Relaxed structures: CaMnF5

In CaMnF5, one Mn atom in 4 was replaced by Mg, Zn or Sn. All runs used one cell of 28 atoms, in which the atoms and the lattice relaxed.

Mg substituting for Mn in CaMnF5 (C2/c), 1 in 4, spin-polarized, not the ground state, relaxed in r2SCAN:
{"group": "P-1", "cell": {"a": 6.343, "b": 7.7, "c": 8.932, "alpha": 98.34, "beta": 90.54, "gamma": 113.92}, "sites": [["Ca", "2i", 0.1714, 0.251, 0.6334], ["Ca", "2i", 0.3357, 0.7666, 0.8843], ["F", "2i", 0.025, 0.4675, 0.7291], ["F", "2i", 0.0377, 0.2452, 0.1329], ["F", "2i", 0.1324, 0.1317, 0.8332], ["F", "2i", 0.2004, 0.9804, 0.4661], ["F", "2i", 0.2096, 0.3932, 0.4234], ["F", "2i", 0.2918, 0.5992, 0.0772], ["F", "2i", 0.3092, 0.0103, 0.0528], ["F", "2i", 0.4045, 0.8695, 0.6556], ["F", "2i", 0.4443, 0.7563, 0.3695], ["F", "2i", 0.4761, 0.5379, 0.7677], ["Mg", "1a", 0, 0, 0], ["Mn", "1f", 0.5, 0, 0.5], ["Mn", "2i", 0.2466, 0.4926, 0.2482]]}

Mg substituting for Mn in CaMnF5 (C2/c), 1 in 4, spin-polarized, not the ground state, relaxed in PBEsol:
{"group": "P-1", "cell": {"a": 6.347, "b": 7.715, "c": 8.945, "alpha": 98.37, "beta": 90.31, "gamma": 113.96}, "sites": [["Ca", "2i", 0.1724, 0.2515, 0.6321], ["Ca", "2i", 0.3354, 0.7666, 0.8846], ["F", "2i", 0.0258, 0.4688, 0.7259], ["F", "2i", 0.0372, 0.2489, 0.1297], ["F", "2i", 0.1138, 0.1268, 0.8272], ["F", "2i", 0.1986, 0.9759, 0.4719], ["F", "2i", 0.2092, 0.389, 0.4203], ["F", "2i", 0.292, 0.6051, 0.0806], ["F", "2i", 0.3134, 0.0171, 0.0436], ["F", "2i", 0.4169, 0.8762, 0.6599], ["F", "2i", 0.4448, 0.7539, 0.3728], ["F", "2i", 0.4761, 0.5357, 0.7702], ["Mg", "1a", 0, 0, 0], ["Mn", "1f", 0.5, 0, 0.5], ["Mn", "2i", 0.2462, 0.4932, 0.2483]]}

Zn substituting for Mn in CaMnF5 (C2/c), 1 in 4, spin-polarized, not the ground state, relaxed in r2SCAN:
{"group": "P-1", "cell": {"a": 6.317, "b": 7.706, "c": 8.877, "alpha": 97.58, "beta": 91.62, "gamma": 113.86}, "sites": [["Ca", "2i", 0.1719, 0.2495, 0.6354], ["Ca", "2i", 0.3411, 0.7655, 0.884], ["F", "2i", 0.0251, 0.4624, 0.7326], ["F", "2i", 0.0314, 0.2413, 0.1488], ["F", "2i", 0.1643, 0.1489, 0.8472], ["F", "2i", 0.2006, 0.9872, 0.4593], ["F", "2i", 0.2129, 0.4062, 0.4321], ["F", "2i", 0.282, 0.5838, 0.071], ["F", "2i", 0.3084, 0.993, 0.0654], ["F", "2i", 0.3904, 0.8598, 0.6498], ["F", "2i", 0.4458, 0.758, 0.3616], ["F", "2i", 0.4811, 0.5421, 0.7636], ["Mn", "1f", 0.5, 0, 0.5], ["Mn", "2i", 0.2444, 0.4935, 0.2503], ["Zn", "1a", 0, 0, 0]]}

Zn substituting for Mn in CaMnF5 (C2/c), 1 in 4, spin-polarized, not the ground state, relaxed in PBEsol:
{"group": "P-1", "cell": {"a": 6.34, "b": 7.737, "c": 8.948, "alpha": 97.93, "beta": 90.65, "gamma": 113.92}, "sites": [["Ca", "2i", 0.1725, 0.2507, 0.6313], ["Ca", "2i", 0.3375, 0.7661, 0.8838], ["F", "2i", 0.0224, 0.4622, 0.7268], ["F", "2i", 0.0365, 0.2537, 0.1353], ["F", "2i", 0.1315, 0.1293, 0.8298], ["F", "2i", 0.1986, 0.9784, 0.4685], ["F", "2i", 0.2097, 0.3943, 0.4229], ["F", "2i", 0.2938, 0.6034, 0.0792], ["F", "2i", 0.3138, 0.0071, 0.0517], ["F", "2i", 0.4101, 0.8713, 0.6572], ["F", "2i", 0.4474, 0.7549, 0.3706], ["F", "2i", 0.4766, 0.5364, 0.7679], ["Mn", "1f", 0.5, 0, 0.5], ["Mn", "2i", 0.2475, 0.4962, 0.2495], ["Zn", "1a", 0, 0, 0]]}

Sn substituting for Mn in CaMnF5 (C2/c), 1 in 4, spin-polarized, not the ground state, relaxed in r2SCAN:
28
Lattice="-0.0049 -6.5736 0.0141 1.1226 3.2724 7.0603 -9.0848 -0.0068 -0.0104" pbc="T T T"
Mn -4.551 -3.292 0.004
Sn -0.006 -0.001 0.003
F -4.874 -5.31 0.199
F -0.385 -1.909 0.372
F -2.936 -3.501 0.863
F -7.373 -0.245 0.868
F -5.368 -2.707 1.655
Ca -5.268 -0.328 1.728
F -0.794 0.677 1.702
Ca -0.999 -3.505 1.973
F -7.998 -3.457 2.622
F -3.347 -0.056 2.728
F -6.099 1.258 3.249
Mn -6.271 -3.347 3.405
F -1.558 -1.93 3.434
F -6.421 -1.379 3.634
Mn -1.709 0.037 3.665
F -1.88 -4.569 3.821
F -4.632 -3.253 4.341
F 0.017 0.148 4.448
Ca -6.981 0.195 5.096
Ca -2.71 -2.983 5.341
F -7.185 -3.987 5.368
F -2.612 -0.604 5.413
F -0.606 -3.065 6.202
F -5.043 0.19 6.206
F -7.593 -1.401 6.698
F -3.105 1.999 6.869

Sn substituting for Mn in CaMnF5 (C2/c), 1 in 4, spin-polarized, not the ground state, relaxed in PBEsol:
28
Lattice="0.0101 -6.568 0.0045 1.0936 3.2774 7.0774 -9.0685 0.014 0.0148" pbc="T T T"
Mn -4.535 -3.278 0.012
Sn -0.006 -0.001 0.003
F -4.848 -5.313 0.192
F -0.41 -1.896 0.432
F -2.926 -3.48 0.905
F -7.357 -0.211 0.916
F -5.381 -2.702 1.651
Ca -5.248 -0.316 1.726
F -0.81 0.722 1.691
Ca -1.013 -3.479 2.019
F -7.987 -3.425 2.681
F -3.354 -0.043 2.775
F -6.098 1.286 3.257
Mn -6.257 -3.327 3.414
F -1.584 -1.914 3.472
F -6.393 -1.365 3.63
Mn -1.72 0.048 3.688
F -1.879 -4.564 3.845
F -4.624 -3.236 4.327
F 0.01 0.146 4.421
Ca -6.964 0.201 5.083
F -7.167 -4.001 5.411
Ca -2.728 -2.962 5.375
F -2.596 -0.576 5.451
F -0.62 -3.068 6.186
F -5.051 0.201 6.197
F -7.567 -1.382 6.67
F -3.129 2.034 6.908
